Relaxed structures: SiC

Biaxial strain was applied to SiC in the (10-10) plane. Positive strain is tensile. The atoms and the rest of the lattice relaxed, so that the only stress is the imposed one.

SiC (P63mc), relaxed in OFR2 (VASP):
{"group": "P6_3mc", "cell": {"a": 3.086, "c": 10.11}, "sites": [["C", "2a", 0, 0, 0.1873], ["C", "2b", "1/3", "2/3", 0.438], ["Si", "2a", 0, 0, 0.0001], ["Si", "2b", "1/3", "2/3", 0.25]]}

SiC (P63mc), -1.5% biaxial strain in the (10-10) plane, relaxed in r2SCAN (VASP):
{"group": "Cmc2_1", "cell": {"a": 3.031, "b": 5.354, "c": 9.923}, "sites": [["C", "4a", 0, 0, 0.3123], ["C", "4a", 0, 0.3301, 0.5617], ["Si", "4a", 0, 0.0014, 0.0003], ["Si", "4a", 0, 0.3316, 0.7502]]}

SiC (P63mc), -1.5% biaxial strain in the (10-10) plane, relaxed in OFR2 (VASP):
{"group": "Cmc2_1", "cell": {"a": 3.04, "b": 5.372, "c": 9.958}, "sites": [["C", "4a", 0, 0.0002, 0.3124], ["C", "4a", 0, 0.3298, 0.5617], ["Si", "4a", 0, 0.0016, 0.0003], ["Si", "4a", 0, 0.3313, 0.7502]]}

SiC (P63mc), -1.5% biaxial strain in the (10-10) plane, relaxed in AM05 (SIESTA):
{"group": "Cmc2_1", "cell": {"a": 3.042, "b": 5.377, "c": 9.956}, "sites": [["C", "4a", 0, 0.0001, 0.8122], ["C", "4a", 0, 0.3298, 0.5616], ["Si", "4a", 0, 0.0015, 0.0004], ["Si", "4a", 0, 0.3314, 0.7502]]}

SiC (P63mc), +1.5% biaxial strain in the (10-10) plane, relaxed in r2SCAN (VASP):
{"group": "Cmc2_1", "cell": {"a": 3.123, "b": 5.306, "c": 10.225}, "sites": [["C", "4a", 0, 0, 0.1872], ["C", "4a", 0, 0.3362, 0.9379], ["Si", "4a", 0, 0.0013, 0.0002], ["Si", "4a", 0, 0.3349, 0.7502]]}

SiC (P63mc), +1.5% biaxial strain in the (10-10) plane, relaxed in OFR2 (VASP):
{"group": "Cmc2_1", "cell": {"a": 3.132, "b": 5.321, "c": 10.261}, "sites": [["C", "4a", 0, 0.0002, 0.6872], ["C", "4a", 0, 0.3364, 0.9378], ["Si", "4a", 0, 0.0013, 0.0003], ["Si", "4a", 0, 0.3352, 0.7502]]}

SiC (P63mc), +1.5% biaxial strain in the (10-10) plane, relaxed in AM05 (SIESTA):
{"group": "Cmc2_1", "cell": {"a": 3.135, "b": 5.325, "c": 10.259}, "sites": [["C", "4a", 0, 0.0001, 0.1872], ["C", "4a", 0, 0.3365, 0.9378], ["Si", "4a", 0, 0.0013, 0.0002], ["Si", "4a", 0, 0.335, 0.7503]]}

SiC (P63mc), +3% biaxial strain in the (10-10) plane, relaxed in r2SCAN (VASP):
{"group": "Cmc2_1", "cell": {"a": 3.169, "b": 5.286, "c": 10.376}, "sites": [["C", "4a", 0, 0, 0.1871], ["C", "4a", 0, 0.3388, 0.9378], ["Si", "4a", 0, 0.0025, 0.0003], ["Si", "4a", 0, 0.3362, 0.7503]]}

SiC (P63mc), +3% biaxial strain in the (10-10) plane, relaxed in OFR2 (VASP):
{"group": "Cmc2_1", "cell": {"a": 3.179, "b": 5.299, "c": 10.413}, "sites": [["C", "4a", 0, 0.0001, 0.687], ["C", "4a", 0, 0.3391, 0.9377], ["Si", "4a", 0, 0.0026, 0.0004], ["Si", "4a", 0, 0.3366, 0.7503]]}

SiC (P63mc), +3% biaxial strain in the (10-10) plane, relaxed in AM05 (SIESTA):
{"group": "Cmc2_1", "cell": {"a": 3.181, "b": 5.303, "c": 10.411}, "sites": [["C", "4a", 0, 0.0002, 0.3129], ["C", "4a", 0, 0.3394, 0.5624], ["Si", "4a", 0, 0.0026, 0.4996], ["Si", "4a", 0, 0.3365, 0.7496]]}

SiC (P63mc), +3% biaxial strain in the (10-10) plane, other dimensions held, relaxed in r2SCAN (VASP):
{"group": "Cmc2_1", "cell": {"a": 3.169, "b": 5.329, "c": 10.376}, "sites": [["C", "4a", 0, 0, 0.1872], ["C", "4a", 0, 0.3375, 0.9379], ["Si", "4a", 0, 0.0019, 0.0003], ["Si", "4a", 0, 0.3354, 0.7502]]}

SiC (P63mc), +3% biaxial strain in the (10-10) plane, other dimensions held, relaxed in OFR2 (VASP):
{"group": "Cmc2_1", "cell": {"a": 3.179, "b": 5.345, "c": 10.413}, "sites": [["C", "4a", 0, 0.0002, 0.6871], ["C", "4a", 0, 0.3377, 0.9378], ["Si", "4a", 0, 0.002, 0.0004], ["Si", "4a", 0, 0.3358, 0.7502]]}

SiC (P63mc), +3% biaxial strain in the (10-10) plane, other dimensions held, relaxed in AM05 (SIESTA):
{"group": "Cmc2_1", "cell": {"a": 3.181, "b": 5.35, "c": 10.411}, "sites": [["C", "4a", 0, 0.0001, 0.3128], ["C", "4a", 0, 0.3379, 0.5623], ["Si", "4a", 0, 0.002, 0.4997], ["Si", "4a", 0, 0.3357, 0.7497]]}
